Relaxed structures: La3Cu2Zn4

Shear strain was applied to La3Cu2Zn4 between [100] and [010]. The strain is the decrease of the right angle between them, in hundredths of a radian. Indices refer to the conventional cell of the ordered crystal (C2/m). On the hexagonal axes of the simpler crystal in which Cu and Zn aren't told apart, [010] is of the type <11-20> and [100] is of the type <10-12>. Only the atoms relaxed in the strained cells.

La3Cu2Zn4 (C2/m), unstable to distortion according to a learned potential, relaxed in PBEsol:
{"group": "C2/m", "cell": {"a": 10.575, "b": 4.492, "c": 8.577, "beta": 113.08}, "sites": [["Cu", "4i", 0.1015, 0.5, 0.27], ["La", "2a", 0, 0, 0], ["La", "4i", 0.1716, 0.5, 0.6584], ["Zn", "4i", 0.043, 0, 0.3754], ["Zn", "4i", 0.2238, 0.5, 0.0605]]}

La3Cu2Zn4 (C2/m), unstable to distortion according to a learned potential, relaxed in r2SCAN+D3(BJ)-ATM:
{"group": "C2/m", "cell": {"a": 10.734, "b": 4.498, "c": 8.637, "beta": 111.94}, "sites": [["Cu", "4i", 0.1029, 0.5, 0.2708], ["La", "2a", 0, 0, 0], ["La", "4i", 0.1716, 0.5, 0.6583], ["Zn", "4i", 0.0435, 0, 0.3758], ["Zn", "4i", 0.2247, 0.5, 0.0612]]}

La3Cu2Zn4 (C2/m), unstable to distortion according to a learned potential, relaxed in HISS:
{"group": "C2/m", "cell": {"a": 10.849, "b": 4.589, "c": 8.825, "beta": 112.62}, "sites": [["Cu", "4i", 0.1037, 0.5, 0.2713], ["La", "2a", 0, 0, 0], ["La", "4i", 0.1713, 0.5, 0.6604], ["Zn", "4i", 0.0446, 0, 0.3773], ["Zn", "4i", 0.225, 0.5, 0.0605]]}

La3Cu2Zn4 (C2/m), unstable to distortion according to a learned potential, relaxed in HSE06:
{"group": "C2/m", "cell": {"a": 10.826, "b": 4.598, "c": 8.803, "beta": 112.93}, "sites": [["Cu", "4i", 0.1032, 0.5, 0.2712], ["La", "2a", 0, 0, 0], ["La", "4i", 0.1709, 0.5, 0.6595], ["Zn", "4i", 0.044, 0, 0.3761], ["Zn", "4i", 0.2249, 0.5, 0.0613]]}

La3Cu2Zn4 (C2/m), +1.2% shear strain between [100] and [010], relaxed in r2SCAN:
{"group": "P-1", "cell": {"a": 4.505, "b": 5.828, "c": 8.687, "alpha": 70.46, "beta": 75.14, "gamma": 67.95}, "sites": [["Cu", "2i", 0.3968, 0.9368, 0.2717], ["La", "1a", 0, 0, 0], ["La", "2i", 0.3306, 0.6831, 0.6588], ["Zn", "2i", 0.0441, 0.2869, 0.6234], ["Zn", "2i", 0.2751, 0.3883, 0.0615]]}

La3Cu2Zn4 (C2/m), +1.2% shear strain between [100] and [010], relaxed in PBEsol:
{"group": "P-1", "cell": {"a": 4.492, "b": 5.72, "c": 8.421, "alpha": 71.82, "beta": 74.69, "gamma": 67.57}, "sites": [["Cu", "2i", 0.3995, 0.9328, 0.2699], ["La", "1a", 0, 0, 0], ["La", "2i", 0.3297, 0.6849, 0.6583], ["Zn", "2i", 0.0422, 0.2895, 0.6247], ["Zn", "2i", 0.2763, 0.3871, 0.0606]]}

La3Cu2Zn4 (C2/m), +1.2% shear strain between [100] and [010], relaxed in r2SCAN+D3(BJ)-ATM:
{"group": "P-1", "cell": {"a": 4.498, "b": 5.794, "c": 8.586, "alpha": 70.82, "beta": 74.98, "gamma": 67.85}, "sites": [["Cu", "2i", 0.3981, 0.9348, 0.2708], ["La", "1a", 0, 0, 0], ["La", "2i", 0.3298, 0.6851, 0.6583], ["Zn", "2i", 0.0427, 0.2889, 0.6242], ["Zn", "2i", 0.2753, 0.3884, 0.0612]]}

La3Cu2Zn4 (C2/m), +1.2% shear strain between [100] and [010], relaxed in HISS:
{"group": "P-1", "cell": {"a": 4.588, "b": 5.865, "c": 8.698, "alpha": 71.63, "beta": 74.87, "gamma": 67.66}, "sites": [["Cu", "2i", 0.397, 0.936, 0.2712], ["La", "1a", 0, 0, 0], ["La", "2i", 0.3299, 0.6824, 0.6604], ["Zn", "2i", 0.0438, 0.2882, 0.6228], ["Zn", "2i", 0.2752, 0.3895, 0.0605]]}

La3Cu2Zn4 (C2/m), +1.2% shear strain between [100] and [010], relaxed in HSE06:
{"group": "P-1", "cell": {"a": 4.597, "b": 5.855, "c": 8.653, "alpha": 71.81, "beta": 74.76, "gamma": 67.57}, "sites": [["Cu", "2i", 0.3976, 0.9351, 0.2711], ["La", "1a", 0, 0, 0], ["La", "2i", 0.3305, 0.6825, 0.6595], ["Zn", "2i", 0.0432, 0.2882, 0.624], ["Zn", "2i", 0.2752, 0.3886, 0.0614]]}

La3Cu2Zn4 (C2/m), +2.4% shear strain between [100] and [010], relaxed in r2SCAN:
{"group": "P-1", "cell": {"a": 4.505, "b": 5.803, "c": 8.681, "alpha": 70.6, "beta": 75.3, "gamma": 68.54}, "sites": [["Cu", "2i", 0.398, 0.9367, 0.2715], ["La", "1a", 0, 0, 0], ["La", "2i", 0.332, 0.6834, 0.6588], ["Zn", "2i", 0.0433, 0.2871, 0.6235], ["Zn", "2i", 0.2751, 0.3885, 0.0615]]}

La3Cu2Zn4 (C2/m), +2.4% shear strain between [100] and [010], relaxed in PBEsol:
{"group": "P-1", "cell": {"a": 4.492, "b": 5.696, "c": 8.415, "alpha": 71.97, "beta": 74.84, "gamma": 68.16}, "sites": [["Cu", "2i", 0.4007, 0.9325, 0.2697], ["La", "1a", 0, 0, 0], ["La", "2i", 0.3309, 0.6853, 0.6581], ["Zn", "2i", 0.0412, 0.2898, 0.6248], ["Zn", "2i", 0.2762, 0.3873, 0.0607]]}

La3Cu2Zn4 (C2/m), +2.4% shear strain between [100] and [010], relaxed in r2SCAN+D3(BJ)-ATM:
{"group": "P-1", "cell": {"a": 4.498, "b": 5.77, "c": 8.579, "alpha": 70.96, "beta": 75.14, "gamma": 68.44}, "sites": [["Cu", "2i", 0.3993, 0.9346, 0.2706], ["La", "1a", 0, 0, 0], ["La", "2i", 0.3312, 0.6854, 0.6582], ["Zn", "2i", 0.0419, 0.2892, 0.6243], ["Zn", "2i", 0.2751, 0.3886, 0.0613]]}

La3Cu2Zn4 (C2/m), +2.4% shear strain between [100] and [010], relaxed in HISS:
{"group": "P-1", "cell": {"a": 4.589, "b": 5.84, "c": 8.691, "alpha": 71.77, "beta": 75.02, "gamma": 68.25}, "sites": [["Cu", "2i", 0.3978, 0.9358, 0.2711], ["La", "1a", 0, 0, 0], ["La", "2i", 0.3312, 0.6827, 0.6603], ["Zn", "2i", 0.043, 0.2884, 0.6228], ["Zn", "2i", 0.2754, 0.3897, 0.0606]]}

La3Cu2Zn4 (C2/m), +2.4% shear strain between [100] and [010], relaxed in HSE06:
{"group": "P-1", "cell": {"a": 4.597, "b": 5.83, "c": 8.647, "alpha": 71.95, "beta": 74.91, "gamma": 68.16}, "sites": [["Cu", "2i", 0.3985, 0.9348, 0.2709], ["La", "1a", 0, 0, 0], ["La", "2i", 0.3319, 0.6829, 0.6594], ["Zn", "2i", 0.0423, 0.2885, 0.6241], ["Zn", "2i", 0.2752, 0.3888, 0.0615]]}

La3Cu2Zn4 (C2/m), +3.6% shear strain between [100] and [010], relaxed in r2SCAN:
{"group": "P-1", "cell": {"a": 4.506, "b": 5.779, "c": 8.674, "alpha": 70.75, "beta": 75.46, "gamma": 69.13}, "sites": [["Cu", "2i", 0.3993, 0.9364, 0.2713], ["La", "1a", 0, 0, 0], ["La", "2i", 0.3334, 0.6837, 0.6586], ["Zn", "2i", 0.0424, 0.2873, 0.6236], ["Zn", "2i", 0.2749, 0.3888, 0.0617]]}

La3Cu2Zn4 (C2/m), +3.6% shear strain between [100] and [010], relaxed in PBEsol:
{"group": "P-1", "cell": {"a": 4.493, "b": 5.671, "c": 8.409, "alpha": 72.12, "beta": 74.99, "gamma": 68.74}, "sites": [["Cu", "2i", 0.4019, 0.9322, 0.2694], ["La", "1a", 0, 0, 0], ["La", "2i", 0.3322, 0.6857, 0.6579], ["Zn", "2i", 0.0403, 0.2902, 0.6251], ["Zn", "2i", 0.276, 0.3876, 0.061]]}

La3Cu2Zn4 (C2/m), +3.6% shear strain between [100] and [010], relaxed in r2SCAN+D3(BJ)-ATM:
{"group": "P-1", "cell": {"a": 4.499, "b": 5.745, "c": 8.573, "alpha": 71.11, "beta": 75.3, "gamma": 69.03}, "sites": [["Cu", "2i", 0.4005, 0.9343, 0.2703], ["La", "1a", 0, 0, 0], ["La", "2i", 0.3326, 0.6858, 0.658], ["Zn", "2i", 0.0409, 0.2895, 0.6245], ["Zn", "2i", 0.2749, 0.3889, 0.0616]]}

La3Cu2Zn4 (C2/m), +3.6% shear strain between [100] and [010], relaxed in HISS:
{"group": "P-1", "cell": {"a": 4.589, "b": 5.815, "c": 8.685, "alpha": 71.92, "beta": 75.17, "gamma": 68.84}, "sites": [["Cu", "2i", 0.3988, 0.9354, 0.2708], ["La", "1a", 0, 0, 0], ["La", "2i", 0.3325, 0.6832, 0.6602], ["Zn", "2i", 0.042, 0.2889, 0.6229], ["Zn", "2i", 0.2753, 0.39, 0.0608]]}

La3Cu2Zn4 (C2/m), +3.6% shear strain between [100] and [010], relaxed in HSE06:
{"group": "P-1", "cell": {"a": 4.598, "b": 5.805, "c": 8.641, "alpha": 72.1, "beta": 75.06, "gamma": 68.75}, "sites": [["Cu", "2i", 0.3997, 0.9344, 0.2705], ["La", "1a", 0, 0, 0], ["La", "2i", 0.3332, 0.6835, 0.6591], ["Zn", "2i", 0.0412, 0.2891, 0.6243], ["Zn", "2i", 0.2751, 0.3892, 0.0617]]}
